Relaxed structures: InGaSeTe

In InGaSeTe, every In atom was replaced by Ag or Tl. Each began in the structure of InGaSeTe, and the atoms and the lattice relaxed within its symmetry.

InGaSeTe (Fmmm), unstable to distortion according to a learned potential, relaxed in PBEsol (GPAW):
{"group": "Fmmm", "cell": {"a": 6.505, "b": 11.317, "c": 11.57}, "sites": [["Ga", "8g", 0.2376, 0, 0], ["In", "8f", 0.25, 0.25, 0.25], ["Se", "8i", 0, 0, 0.1652], ["Te", "8h", 0, 0.1785, 0.5]]}

AgGaSeTe (Fmmm), held on the lattice of InGaSeTe, relaxed in PBEsol (GPAW):
{"group": "Fmmm", "cell": {"a": 6.507, "b": 11.311, "c": 11.573}, "sites": [["Ag", "8f", 0.25, 0.25, 0.25], ["Ga", "8g", 0.237, 0, 0], ["Se", "8i", 0, 0, 0.1669], ["Te", "8h", 0, 0.1805, 0.5]]}
